Mg3Eu2Sb4 (Cmce)

The starting structure is that of Ba2Cd3Bi4 (Cmce), with Ba replaced by Eu, Bi replaced by Sb, and Cd replaced by Mg.

VASP relaxed the atoms and the lattice in PBE+U, with PBE PAW potentials (Mg, Sb, Eu), a 520 eV cutoff, Gaussian smearing of 0.1 eV, U = 6 eV on Eu f and 4×4×3 k-points along the computed cell's own vectors. The spins are collinear and spin–orbit coupling is left out, so no moment has an orbital part. An atom's moment is the part within a sphere round it, so the atoms' moments needn't add up to the cell's. In a test, a search of spin orders like the one below ended with antiparallel spins for three in four known antiferromagnets, and with parallel ones for seven in eight ferromagnets.

Computing times, on virtual CPUs of a shared Intel Xeon server
Method | k-points | Work | Runs | Total CPU time
PBE+U (VASP) | 4×4×3 | 1 cell of 18 atoms, relaxed | 5 | 6.5 h
A total includes any relaxation, mostly from another method's geometry, and further runs for band edges, spin states, other properties or references, whose cells and meshes can differ.

The PBE+U formation energy is against the pure elements, each relaxed by the same method, and has no fitted corrections. In a test on known compounds, such values lay typically 0.05 eV per atom from measured enthalpies, and over 0.18 in one case of ten. It doesn't show whether the crystal is stable against other compounds.

The crystal is orthorhombic, Cmce (No. 64), with a = 6.702 Å, b = 16.891 Å, c = 8.790 Å. These and the sites are of the conventional cell, and the computed one has 18 atoms.

Element | Site | Position | Spin moment in PBE+U (μB)
Mg | 8e | 1/4, 0.2867, 1/4 | 0.00
Mg | 4b | 0, 0, 1/2 | 0.00
Sb | 8f | 0, 0.1892, 0.4426 | −0.04
Sb | 8e | 1/4, 0.4553, 1/4 | −0.03
Eu | 8f | 0, 0.1156, 0.0828 | 6.73

Net spin moment of the 18-atom cell: PBE+U gives 27.75 μB
Formation energy: PBE+U gives −0.695 eV/atom
Volume: PBE+U gives 27.64 Å³ per atom

In PBE+U the state given has parallel spins, and no gap or one of under 0.1 eV. Its spins started with sizes of 7 μB on Eu. The crystal was first relaxed from a start with parallel spins, and two other patterns of signs were then tried at that geometry. The first state is the one given. The nearest other had antiparallel spins that cancel, and lay within 1 meV per atom of Eu of it, above or below. So small a difference leaves the true order open. The relaxation kept the symmetry of the atoms and their starting spins. Any distortions of under 0.02 Å were then averaged out.